Crystal record: NaLiFeF4 (Imma)

The starting structure is that of Li2NiF4 (Imma), with Ni replaced by Fe, and the Li on one of its sites replaced by Na.

Method
VASP relaxed the atoms and the lattice in PBE+U, with PBE PAW potentials (Li_sv, F, Na_pv, Fe_pv), a 520 eV cutoff, Gaussian smearing of 0.05 eV, U = 5.3 eV on Fe d and 5×5×5 k-points along the computed cell's own vectors. r2SCAN was run once at that geometry, with no U, from the same starting spins. The spins are collinear and spin–orbit coupling is left out, so no moment has an orbital part. An atom's moment is the part within a sphere round it, so the atoms' moments needn't add up to the cell's. In a test, such moments on V to Ni lay typically 0.2 to 0.4 μB from measured ordered moments. In a test, a search of spin orders like the one below ended with antiparallel spins for three in four known antiferromagnets, and with parallel ones for seven in eight ferromagnets.

Computing times, on virtual CPUs of a shared Intel Xeon server
Method | k-points | Work | Runs | Total CPU time
PBE+U (VASP) | 5×5×5 | 1 cell of 14 atoms, relaxed | 6 | 8.7 h
r2SCAN (VASP) | 5×5×5 | 1 cell of 14 atoms, fixed geometry | 1 | 56 min
A total includes any relaxation, mostly from another method's geometry, and further runs for band edges, spin states, other properties or references, whose cells and meshes can differ.

The PBE+U formation energy is against the pure elements, each relaxed by the same method but with no U on Fe. It includes the fitted corrections of Wang et al. (2021) that the Materials Project uses: −0.462 eV for each F and −2.256 eV for each Fe. In a test on known compounds, such values lay typically 0.05 eV per atom from measured enthalpies, and over 0.18 in one case of ten. It doesn't show whether the crystal is stable against other compounds.

Results
Property | Method and value
Net spin moment of the 14-atom cell | PBE+U gives 8.00 μB, r2SCAN gives 8.00 μB
Formation energy | PBE+U gives −2.862 eV/atom
Volume | PBE+U gives 12.94 Å³ per atom

In PBE+U the state given has parallel spins, and a gap at the computed k-points. Its spins started with sizes of 5 μB on Fe. The crystal was first relaxed from a start with parallel spins, and two other patterns of signs were then tried at that geometry. The first state is the one given. The nearest other had antiparallel spins that cancel, and lay within 1 meV per atom of Fe of it, above or below. So small a difference leaves the true order open. The relaxation kept the symmetry of the atoms and their starting spins. Any distortions of under 0.02 Å were then averaged out.

Structure
The crystal is orthorhombic (Imma). Its 14-atom cell in JSON:
{"lattice_angstrom": [[-3.185, 3.2558, 4.3686], [3.185, -3.2558, 4.3686], [3.185, 3.2558, -4.3686]], "species": ["Li", "Li", "F", "F", "F", "F", "F", "F", "F", "F", "Na", "Na", "Fe", "Fe"], "fractional": [[0.5, 0.5, 0.5], [0.5, 0.0, 0.0], [0.2628, 0.2315, 0.4687], [0.2628, 0.7941, 0.0313], [0.6983, 0.2313, 0.467], [0.2643, 0.2313, 0.033], [0.7357, 0.7687, 0.967], [0.7372, 0.2059, 0.9687], [0.3017, 0.7687, 0.533], [0.7372, 0.7685, 0.5313], [0.1202, 0.3702, 0.75], [0.8798, 0.6298, 0.25], [0.0, 0.0, 0.0], [0.5, 0.0, 0.5]]}

Spin moments in μB, in the same order of atoms:
PBE+U: 0.00 0.00 0.04 0.04 0.03 0.03 0.03 0.04 0.03 0.04 0.00 0.00 3.78 3.78
r2SCAN: 0.00 0.00 0.06 0.06 0.05 0.05 0.05 0.06 0.05 0.06 0.00 0.00 3.69 3.69